Relaxed structures: Ag2ZnSiSSe3

Biaxial strain was applied to Ag2ZnSiSSe3 in the (100) plane. Positive strain is tensile. Indices refer to the conventional cell of the ordered crystal (Cm). On the tetragonal axes of the simpler crystal in which S and Se aren't told apart, (100) is of the type {112}. The atoms and the rest of the lattice relaxed, so that the only stress is the imposed one.

Ag2ZnSiSSe3 (Cm), relaxed in HSE06 (our DFT code):
{"group": "Cm", "cell": {"a": 7.744, "b": 7.86, "c": 7.282, "beta": 121.84}, "sites": [["Ag", "4b", 0.0003, 0.2336, 0.0008], ["S", "2a", 0.3752, 0.5, 0.7168], ["Se", "2a", 0.3485, 0, 0.7368], ["Se", "4b", 0.3961, 0.2662, 0.2948], ["Si", "2a", 0.0006, 0, 0.5149], ["Zn", "2a", 0.0099, 0.5, 0.5144]]}

Ag2ZnSiSSe3 (Cm), relaxed in r2SCAN+D3(BJ) (our DFT code):
{"group": "Cm", "cell": {"a": 7.636, "b": 7.743, "c": 7.241, "beta": 121.6}, "sites": [["Ag", "4b", 0.0011, 0.2281, 0.001], ["S", "2a", 0.3716, 0.5, 0.7148], ["Se", "2a", 0.352, 0, 0.7411], ["Se", "4b", 0.396, 0.2638, 0.2932], ["Si", "2a", 0.0011, 0, 0.5144], ["Zn", "2a", 0.0081, 0.5, 0.5155]]}

Ag2ZnSiSSe3 (Cm), relaxed in LDA (CP2K):
{"group": "Cm", "cell": {"a": 7.622, "b": 7.733, "c": 7.087, "beta": 122.32}, "sites": [["Ag", "4b", 0.4998, 0.2695, 0.0001], ["S", "2a", 0.3738, 0.5, 0.721], ["Se", "2a", 0.3567, 0, 0.746], ["Se", "4b", 0.3929, 0.2622, 0.2882], ["Si", "2a", 0.0012, 0, 0.5148], ["Zn", "2a", 0.0098, 0.5, 0.516]]}

Ag2ZnSiSSe3 (Cm), -0.8% biaxial strain in the (100) plane, relaxed in HSE06 (our DFT code):
{"group": "Cm", "cell": {"a": 7.759, "b": 7.798, "c": 7.224, "beta": 121.39}, "sites": [["Ag", "4b", 0.0044, 0.233, 0.0021], ["S", "2a", 0.3724, 0.5, 0.7162], ["Se", "2a", 0.3451, 0, 0.7366], ["Se", "4b", 0.3958, 0.2655, 0.2936], ["Si", "2a", 0.4998, 0.5, 0.5148], ["Zn", "2a", 0.0091, 0.5, 0.5153]]}

Ag2ZnSiSSe3 (Cm), -0.8% biaxial strain in the (100) plane, relaxed in PBEsol (our DFT code):
{"group": "Cm", "cell": {"a": 7.693, "b": 7.729, "c": 7.092, "beta": 121.75}, "sites": [["Ag", "4b", 0.0051, 0.2297, 0.0013], ["S", "2a", 0.3705, 0.5, 0.7198], ["Se", "2a", 0.3511, 0, 0.7447], ["Se", "4b", 0.3934, 0.2621, 0.2878], ["Si", "2a", 0.4998, 0.5, 0.5144], ["Zn", "2a", 0.0084, 0.5, 0.5172]]}

Ag2ZnSiSSe3 (Cm), -0.8% biaxial strain in the (100) plane, relaxed in r2SCAN (our DFT code):
{"group": "Cm", "cell": {"a": 7.707, "b": 7.738, "c": 7.218, "beta": 121.14}, "sites": [["Ag", "4b", 0.0064, 0.2284, 0.0022], ["S", "2a", 0.3686, 0.5, 0.7142], ["Se", "2a", 0.3465, 0, 0.7397], ["Se", "4b", 0.3963, 0.2636, 0.2926], ["Si", "2a", 0.4994, 0.5, 0.5143], ["Zn", "2a", 0.007, 0.5, 0.5164]]}

Ag2ZnSiSSe3 (Cm), -0.8% biaxial strain in the (100) plane, relaxed in r2SCAN+D3(BJ) (our DFT code):
{"group": "Cm", "cell": {"a": 7.65, "b": 7.681, "c": 7.183, "beta": 121.03}, "sites": [["Ag", "4b", 0.0078, 0.2272, 0.0021], ["S", "2a", 0.3669, 0.5, 0.7137], ["Se", "2a", 0.3467, 0, 0.7412], ["Se", "4b", 0.3966, 0.2629, 0.292], ["Si", "2a", 0.4989, 0.5, 0.514], ["Zn", "2a", 0.0057, 0.5, 0.517]]}

Ag2ZnSiSSe3 (Cm), -0.8% biaxial strain in the (100) plane, relaxed in LDA (CP2K):
{"group": "Cm", "cell": {"a": 7.643, "b": 7.671, "c": 7.03, "beta": 121.86}, "sites": [["Ag", "4b", 0.0048, 0.2298, 0.0015], ["S", "2a", 0.3703, 0.5, 0.7197], ["Se", "2a", 0.3527, 0, 0.7458], ["Se", "4b", 0.3929, 0.2615, 0.2869], ["Si", "2a", 0, 0, 0.5146], ["Zn", "2a", 0.0086, 0.5, 0.5172]]}

Ag2ZnSiSSe3 (Cm), -1.6% biaxial strain in the (100) plane, relaxed in HSE06 (our DFT code):
{"group": "Cm", "cell": {"a": 7.775, "b": 7.735, "c": 7.166, "beta": 120.9}, "sites": [["Ag", "4b", 0.0091, 0.2327, 0.0032], ["S", "2a", 0.3695, 0.5, 0.7158], ["Se", "2a", 0.3412, 0, 0.7363], ["Se", "4b", 0.3956, 0.2645, 0.2922], ["Si", "2a", 0.4986, 0.5, 0.5145], ["Zn", "2a", 0.0083, 0.5, 0.5167]]}

Ag2ZnSiSSe3 (Cm), -1.6% biaxial strain in the (100) plane, relaxed in PBEsol (our DFT code):
{"group": "Cm", "cell": {"a": 7.715, "b": 7.667, "c": 7.034, "beta": 121.28}, "sites": [["Ag", "4b", 0.0113, 0.2286, 0.0026], ["S", "2a", 0.3662, 0.5, 0.7184], ["Se", "2a", 0.3463, 0, 0.745], ["Se", "4b", 0.394, 0.2612, 0.2863], ["Si", "2a", 0.4978, 0.5, 0.5142], ["Zn", "2a", 0.0061, 0.5, 0.5188]]}

Ag2ZnSiSSe3 (Cm), -1.6% biaxial strain in the (100) plane, relaxed in r2SCAN (our DFT code):
{"group": "Cm", "cell": {"a": 7.723, "b": 7.675, "c": 7.16, "beta": 120.6}, "sites": [["Ag", "4b", 0.0129, 0.2275, 0.0031], ["S", "2a", 0.3642, 0.5, 0.7132], ["Se", "2a", 0.3414, 0, 0.7401], ["Se", "4b", 0.3968, 0.2627, 0.2914], ["Si", "2a", 0.4973, 0.5, 0.514], ["Zn", "2a", 0.0046, 0.5, 0.5179]]}

Ag2ZnSiSSe3 (Cm), -1.6% biaxial strain in the (100) plane, relaxed in r2SCAN+D3(BJ) (our DFT code):
{"group": "Cm", "cell": {"a": 7.665, "b": 7.619, "c": 7.126, "beta": 120.45}, "sites": [["Ag", "4b", 0.0151, 0.2261, 0.0029], ["S", "2a", 0.3618, 0.5, 0.7126], ["Se", "2a", 0.341, 0, 0.7419], ["Se", "4b", 0.3975, 0.262, 0.2908], ["Si", "2a", 0.4963, 0.5, 0.5136], ["Zn", "2a", 0.0027, 0.5, 0.5188]]}

Ag2ZnSiSSe3 (Cm), -1.6% biaxial strain in the (100) plane, relaxed in LDA (CP2K):
{"group": "Cm", "cell": {"a": 7.666, "b": 7.609, "c": 6.973, "beta": 121.39}, "sites": [["Ag", "4b", 0.0106, 0.2288, 0.0027], ["S", "2a", 0.366, 0.5, 0.7182], ["Se", "2a", 0.348, 0, 0.746], ["Se", "4b", 0.3934, 0.2606, 0.2856], ["Si", "2a", 0.4982, 0.5, 0.5143], ["Zn", "2a", 0.0067, 0.5, 0.519]]}

Ag2ZnSiSSe3 (Cm), -2.4% biaxial strain in the (100) plane, relaxed in HSE06 (our DFT code):
{"group": "Cm", "cell": {"a": 7.791, "b": 7.672, "c": 7.108, "beta": 120.41}, "sites": [["Ag", "4b", 0.0145, 0.2321, 0.0041], ["S", "2a", 0.3659, 0.5, 0.7152], ["Se", "2a", 0.3367, 0, 0.7366], ["Se", "4b", 0.3958, 0.2636, 0.2908], ["Si", "2a", 0.497, 0.5, 0.5143], ["Zn", "2a", 0.0067, 0.5, 0.5183]]}

Ag2ZnSiSSe3 (Cm), -2.4% biaxial strain in the (100) plane, relaxed in PBEsol (our DFT code):
{"group": "Cm", "cell": {"a": 7.737, "b": 7.604, "c": 6.977, "beta": 120.81}, "sites": [["Ag", "4b", 0.0182, 0.2271, 0.0034], ["S", "2a", 0.361, 0.5, 0.7168], ["Se", "2a", 0.3409, 0, 0.7462], ["Se", "4b", 0.3951, 0.2603, 0.2848], ["Si", "2a", 0.4955, 0.5, 0.5139], ["Zn", "2a", 0.0028, 0.5, 0.5208]]}

Ag2ZnSiSSe3 (Cm), -2.4% biaxial strain in the (100) plane, relaxed in r2SCAN (our DFT code):
{"group": "Cm", "cell": {"a": 7.738, "b": 7.613, "c": 7.102, "beta": 120.06}, "sites": [["Ag", "4b", 0.0195, 0.2262, 0.0037], ["S", "2a", 0.3597, 0.5, 0.7123], ["Se", "2a", 0.3362, 0, 0.741], ["Se", "4b", 0.3976, 0.2618, 0.29], ["Si", "2a", 0.495, 0.5, 0.5137], ["Zn", "2a", 0.0018, 0.5, 0.5199]]}

Ag2ZnSiSSe3 (Cm), -2.4% biaxial strain in the (100) plane, relaxed in r2SCAN+D3(BJ) (our DFT code):
{"group": "Cm", "cell": {"a": 7.681, "b": 7.557, "c": 7.068, "beta": 119.87}, "sites": [["Ag", "4b", 0.0224, 0.2249, 0.0031], ["S", "2a", 0.3567, 0.5, 0.7116], ["Se", "2a", 0.3351, 0, 0.7431], ["Se", "4b", 0.3987, 0.2611, 0.2895], ["Si", "2a", 0.4936, 0.5, 0.5133], ["Zn", "2a", 0.4994, 0, 0.521]]}

Ag2ZnSiSSe3 (Cm), -2.4% biaxial strain in the (100) plane, relaxed in LDA (CP2K):
{"group": "Cm", "cell": {"a": 7.69, "b": 7.547, "c": 6.916, "beta": 120.91}, "sites": [["Ag", "4b", 0.0172, 0.2272, 0.0037], ["S", "2a", 0.3611, 0.5, 0.7165], ["Se", "2a", 0.3427, 0, 0.7469], ["Se", "4b", 0.3945, 0.2598, 0.2841], ["Si", "2a", 0.496, 0.5, 0.5141], ["Zn", "2a", 0.0039, 0.5, 0.521]]}

Ag2ZnSiSSe3 (Cm), -2.4% biaxial strain in the (100) plane, other dimensions held, relaxed in HSE06 (our DFT code):
{"group": "Cm", "cell": {"a": 7.692, "b": 7.672, "c": 7.108, "beta": 121.2}, "sites": [["Ag", "4b", 0.0101, 0.2311, 0.0027], ["S", "2a", 0.3677, 0.5, 0.7153], ["Se", "2a", 0.3428, 0, 0.7394], ["Se", "4b", 0.3963, 0.2637, 0.2912], ["Si", "2a", 0.4977, 0.5, 0.5141], ["Zn", "2a", 0.0061, 0.5, 0.5175]]}

Ag2ZnSiSSe3 (Cm), -2.4% biaxial strain in the (100) plane, other dimensions held, relaxed in PBEsol (our DFT code):
{"group": "Cm", "cell": {"a": 7.621, "b": 7.604, "c": 6.977, "beta": 121.59}, "sites": [["Ag", "4b", 0.0146, 0.2257, 0.0016], ["S", "2a", 0.3612, 0.5, 0.7158], ["Se", "2a", 0.3466, 0, 0.75], ["Se", "4b", 0.3972, 0.2605, 0.286], ["Si", "2a", 0.4955, 0.5, 0.5136], ["Zn", "2a", 0, 0.5, 0.5196]]}

Ag2ZnSiSSe3 (Cm), -2.4% biaxial strain in the (100) plane, other dimensions held, relaxed in r2SCAN (our DFT code):
{"group": "Cm", "cell": {"a": 7.641, "b": 7.613, "c": 7.101, "beta": 121.04}, "sites": [["Ag", "4b", 0.0142, 0.2251, 0.0026], ["S", "2a", 0.3617, 0.5, 0.7117], ["Se", "2a", 0.3432, 0, 0.744], ["Se", "4b", 0.3982, 0.2619, 0.2904], ["Si", "2a", 0.4962, 0.5, 0.5135], ["Zn", "2a", 0.0011, 0.5, 0.5189]]}

Ag2ZnSiSSe3 (Cm), -2.4% biaxial strain in the (100) plane, other dimensions held, relaxed in r2SCAN+D3(BJ) (our DFT code):
{"group": "Cm", "cell": {"a": 7.585, "b": 7.557, "c": 7.067, "beta": 120.97}, "sites": [["Ag", "4b", 0.0167, 0.2231, 0.0022], ["S", "2a", 0.3585, 0.5, 0.7102], ["Se", "2a", 0.3428, 0, 0.7468], ["Se", "4b", 0.3996, 0.2613, 0.2899], ["Si", "2a", 0.4951, 0.5, 0.5133], ["Zn", "2a", 0.498, 0, 0.5195]]}

Ag2ZnSiSSe3 (Cm), -2.4% biaxial strain in the (100) plane, other dimensions held, relaxed in LDA (CP2K):
{"group": "Cm", "cell": {"a": 7.571, "b": 7.547, "c": 6.917, "beta": 121.69}, "sites": [["Ag", "4b", 0.013, 0.2259, 0.0018], ["S", "2a", 0.3617, 0.5, 0.7155], ["Se", "2a", 0.3488, 0, 0.7507], ["Se", "4b", 0.3963, 0.26, 0.2854], ["Si", "2a", 0.4966, 0.5, 0.5139], ["Zn", "2a", 0.0014, 0.5, 0.5196]]}
